K2InBiI6 (Fm-3m)

This crystal was derived from K2AgBiI6 (Fm-3m) by replacing Ag by In.

Method
PBEsol: plane-wave DFT (VASP), gave the structure
PET-OMAD-S: machine-learned potential, relaxed for itself

Computing times, on virtual CPUs of a shared server
Method | k-points | One run
PBEsol (VASP) | 4×4×4 | 3.6 min on 1 CPU
PET-OMAD-S | n/a | under 1 s on 1 CPU
One run is the wall time to compute the 10-atom cell from scratch, at fixed geometry with those k-points, plus any analysis of its bands, orbitals and charges, which differs between methods.

A machine-learned potential finds that this structure, once disturbed, distorts and gains at least 75 meV per atom. Spin-orbit coupling is left out of the properties listed below, though the crystal holds Bi and I. The formation energy's elemental references include the I2 molecule.

Structure
The crystal is cubic (Fm-3m). Its primitive cell in extended XYZ format, in Å:
10
Lattice="0 6.1643 6.1643 6.1643 0 6.1643 6.1643 6.1643 0" pbc="T T T"
K 9.246 9.246 9.246
K 3.082 3.082 3.082
In 6.164 6.164 6.164
I 3.049 6.164 6.164
I 6.164 6.164 3.049
I 9.279 6.164 6.164
I 6.164 3.049 6.164
I 6.164 9.279 6.164
I 6.164 6.164 9.279
Bi 0 0 0

In has 6 I at 3.11 Å; Bi has 6 I at 3.05 Å.

Stability
At 0 K, PET-OMAD-S finds it unstable, with imaginary vibration at the zone centre (down to 55i cm⁻¹).

Properties
Band gap (eV): PBEsol gives 0.05
Formation energy (eV/atom): PBEsol gives −0.973, PET-OMAD-S gives −0.934
Volume per atom (Å³): PBEsol gives 46.85, PET-OMAD-S gives 46.41

The PBEsol gap is so narrow that the bands may be crossed or inverted. The hybrid HSE06@PBE in the program GPAW has no result, as it needs a gap in the underlying bands, and they have none.